Relaxed structures: TaCu6Al5

Biaxial strain was applied to TaCu6Al5 in the (001) plane. Positive strain is tensile. The atoms and the rest of the lattice relaxed, so that the only stress is the imposed one.

TaCu6Al5 (Cmmm), relaxed in r2SCAN:
{"group": "Cmmm", "cell": {"a": 4.073, "b": 12.516, "c": 6.295}, "sites": [["Al", "2d", 0, 0, 0.5], ["Al", "4i", 0, 0.3454, 0], ["Al", "4j", 0, 0.3282, 0.5], ["Cu", "4l", 0, 0.5, 0.2823], ["Cu", "8n", 0, 0.1744, 0.2414], ["Ta", "2a", 0, 0, 0]]}

TaCu6Al5 (Cmmm), relaxed in r2SCAN+SOC:
{"group": "Cmmm", "cell": {"a": 4.073, "b": 12.525, "c": 6.289}, "sites": [["Al", "2d", 0, 0, 0.5], ["Al", "4i", 0, 0.3456, 0], ["Al", "4j", 0, 0.3282, 0.5], ["Cu", "4l", 0, 0.5, 0.2823], ["Cu", "8n", 0, 0.1745, 0.2411], ["Ta", "2a", 0, 0, 0]]}

TaCu6Al5 (Cmmm), relaxed in HSE06:
{"group": "Cmmm", "cell": {"a": 4.1, "b": 12.679, "c": 6.328}, "sites": [["Al", "2d", 0, 0, 0.5], ["Al", "4i", 0, 0.3512, 0], ["Al", "4j", 0, 0.3271, 0.5], ["Cu", "4l", 0, 0.5, 0.2864], ["Cu", "8n", 0, 0.1761, 0.2364], ["Ta", "2a", 0, 0, 0]]}

TaCu6Al5 (Cmmm), +0.8% biaxial strain in the (001) plane, relaxed in r2SCAN:
{"group": "Cmmm", "cell": {"a": 4.105, "b": 12.617, "c": 6.216}, "sites": [["Al", "2d", 0, 0, 0.5], ["Al", "4i", 0, 0.347, 0], ["Al", "4j", 0, 0.3282, 0.5], ["Cu", "4l", 0, 0.5, 0.2833], ["Cu", "8n", 0, 0.1754, 0.2387], ["Ta", "2a", 0, 0, 0]]}

TaCu6Al5 (Cmmm), +0.8% biaxial strain in the (001) plane, relaxed in PBEsol:
{"group": "Cmmm", "cell": {"a": 4.104, "b": 12.639, "c": 6.18}, "sites": [["Al", "2d", 0, 0, 0.5], ["Al", "4i", 0, 0.3486, 0], ["Al", "4j", 0, 0.328, 0.5], ["Cu", "4l", 0, 0.5, 0.2845], ["Cu", "8n", 0, 0.1762, 0.2364], ["Ta", "2a", 0, 0, 0]]}

TaCu6Al5 (Cmmm), +0.8% biaxial strain in the (001) plane, relaxed in r2SCAN+SOC:
{"group": "Cmmm", "cell": {"a": 4.106, "b": 12.624, "c": 6.21}, "sites": [["Al", "2d", 0, 0, 0.5], ["Al", "4i", 0, 0.3471, 0], ["Al", "4j", 0, 0.3283, 0.5], ["Cu", "4l", 0, 0.5, 0.2832], ["Cu", "8n", 0, 0.1755, 0.2386], ["Ta", "2a", 0, 0, 0]]}

TaCu6Al5 (Cmmm), +0.8% biaxial strain in the (001) plane, relaxed in HSE06:
{"group": "Cmmm", "cell": {"a": 4.133, "b": 12.779, "c": 6.261}, "sites": [["Al", "2d", 0, 0, 0.5], ["Al", "4i", 0, 0.3526, 0], ["Al", "4j", 0, 0.327, 0.5], ["Cu", "4l", 0, 0.5, 0.2872], ["Cu", "8n", 0, 0.177, 0.2338], ["Ta", "2a", 0, 0, 0]]}

TaCu6Al5 (Cmmm), +1.6% biaxial strain in the (001) plane, relaxed in r2SCAN:
{"group": "Cmmm", "cell": {"a": 4.138, "b": 12.717, "c": 6.127}, "sites": [["Al", "2d", 0, 0, 0.5], ["Al", "4i", 0, 0.3477, 0], ["Al", "4j", 0, 0.3285, 0.5], ["Cu", "4l", 0, 0.5, 0.2829], ["Cu", "8n", 0, 0.1762, 0.237], ["Ta", "2a", 0, 0, 0]]}

TaCu6Al5 (Cmmm), +1.6% biaxial strain in the (001) plane, relaxed in PBEsol:
{"group": "Cmmm", "cell": {"a": 4.137, "b": 12.74, "c": 6.091}, "sites": [["Al", "2d", 0, 0, 0.5], ["Al", "4i", 0, 0.3493, 0], ["Al", "4j", 0, 0.3282, 0.5], ["Cu", "4l", 0, 0.5, 0.2841], ["Cu", "8n", 0, 0.1771, 0.2344], ["Ta", "2a", 0, 0, 0]]}

TaCu6Al5 (Cmmm), +1.6% biaxial strain in the (001) plane, relaxed in r2SCAN+SOC:
{"group": "Cmmm", "cell": {"a": 4.138, "b": 12.724, "c": 6.122}, "sites": [["Al", "2d", 0, 0, 0.5], ["Al", "4i", 0, 0.3478, 0], ["Al", "4j", 0, 0.3285, 0.5], ["Cu", "4l", 0, 0.5, 0.2829], ["Cu", "8n", 0, 0.1763, 0.2368], ["Ta", "2a", 0, 0, 0]]}

TaCu6Al5 (Cmmm), +1.6% biaxial strain in the (001) plane, relaxed in HSE06:
{"group": "Cmmm", "cell": {"a": 4.166, "b": 12.881, "c": 6.179}, "sites": [["Al", "2d", 0, 0, 0.5], ["Al", "4i", 0, 0.3532, 0], ["Al", "4j", 0, 0.3271, 0.5], ["Cu", "4l", 0, 0.5, 0.2867], ["Cu", "8n", 0, 0.1777, 0.2319], ["Ta", "2a", 0, 0, 0]]}

TaCu6Al5 (Cmmm), +2.4% biaxial strain in the (001) plane, relaxed in r2SCAN:
{"group": "Cmmm", "cell": {"a": 4.17, "b": 12.817, "c": 6.039}, "sites": [["Al", "2d", 0, 0, 0.5], ["Al", "4i", 0, 0.3483, 0], ["Al", "4j", 0, 0.3287, 0.5], ["Cu", "4l", 0, 0.5, 0.2823], ["Cu", "8n", 0, 0.177, 0.235], ["Ta", "2a", 0, 0, 0]]}

TaCu6Al5 (Cmmm), +2.4% biaxial strain in the (001) plane, relaxed in PBEsol:
{"group": "Cmmm", "cell": {"a": 4.169, "b": 12.84, "c": 6.014}, "sites": [["Al", "2d", 0, 0, 0.5], ["Al", "4i", 0, 0.3501, 0], ["Al", "4j", 0, 0.3283, 0.5], ["Cu", "4l", 0, 0.5, 0.2838], ["Cu", "8n", 0, 0.1779, 0.2322], ["Ta", "2a", 0, 0, 0]]}

TaCu6Al5 (Cmmm), +2.4% biaxial strain in the (001) plane, relaxed in r2SCAN+SOC:
{"group": "Cmmm", "cell": {"a": 4.171, "b": 12.824, "c": 6.038}, "sites": [["Al", "2d", 0, 0, 0.5], ["Al", "4i", 0, 0.3484, 0], ["Al", "4j", 0, 0.3287, 0.5], ["Cu", "4l", 0, 0.5, 0.2824], ["Cu", "8n", 0, 0.1771, 0.2349], ["Ta", "2a", 0, 0, 0]]}

TaCu6Al5 (Cmmm), +2.4% biaxial strain in the (001) plane, relaxed in HSE06:
{"group": "Cmmm", "cell": {"a": 4.198, "b": 12.982, "c": 6.084}, "sites": [["Al", "2d", 0, 0, 0.5], ["Al", "4i", 0, 0.3534, 0], ["Al", "4j", 0, 0.3274, 0.5], ["Cu", "4l", 0, 0.5, 0.2856], ["Cu", "8n", 0, 0.1786, 0.2299], ["Ta", "2a", 0, 0, 0]]}

TaCu6Al5 (Cmmm), +2.4% biaxial strain in the (001) plane, other dimensions held, relaxed in r2SCAN:
{"group": "Cmmm", "cell": {"a": 4.17, "b": 12.817, "c": 6.295}, "sites": [["Al", "2d", 0, 0, 0.5], ["Al", "4i", 0, 0.3498, 0], ["Al", "4j", 0, 0.3272, 0.5], ["Cu", "4l", 0, 0.5, 0.2853], ["Cu", "8n", 0, 0.1762, 0.2343], ["Ta", "2a", 0, 0, 0]]}

TaCu6Al5 (Cmmm), +2.4% biaxial strain in the (001) plane, other dimensions held, relaxed in PBEsol:
{"group": "Cmmm", "cell": {"a": 4.169, "b": 12.84, "c": 6.26}, "sites": [["Al", "2d", 0, 0, 0.5], ["Al", "4i", 0, 0.3514, 0], ["Al", "4j", 0, 0.3269, 0.5], ["Cu", "4l", 0, 0.5, 0.2865], ["Cu", "8n", 0, 0.177, 0.2317], ["Ta", "2a", 0, 0, 0]]}

TaCu6Al5 (Cmmm), +2.4% biaxial strain in the (001) plane, other dimensions held, relaxed in r2SCAN+SOC:
{"group": "Cmmm", "cell": {"a": 4.171, "b": 12.824, "c": 6.289}, "sites": [["Al", "2d", 0, 0, 0.5], ["Al", "4i", 0, 0.3499, 0], ["Al", "4j", 0, 0.3272, 0.5], ["Cu", "4l", 0, 0.5, 0.2853], ["Cu", "8n", 0, 0.1762, 0.2341], ["Ta", "2a", 0, 0, 0]]}

TaCu6Al5 (Cmmm), +2.4% biaxial strain in the (001) plane, other dimensions held, relaxed in HSE06:
{"group": "Cmmm", "cell": {"a": 4.198, "b": 12.982, "c": 6.329}, "sites": [["Al", "2d", 0, 0, 0.5], ["Al", "4i", 0, 0.3558, 0], ["Al", "4j", 0, 0.326, 0.5], ["Cu", "4l", 0, 0.5, 0.2894], ["Cu", "8n", 0, 0.1778, 0.2294], ["Ta", "2a", 0, 0, 0]]}
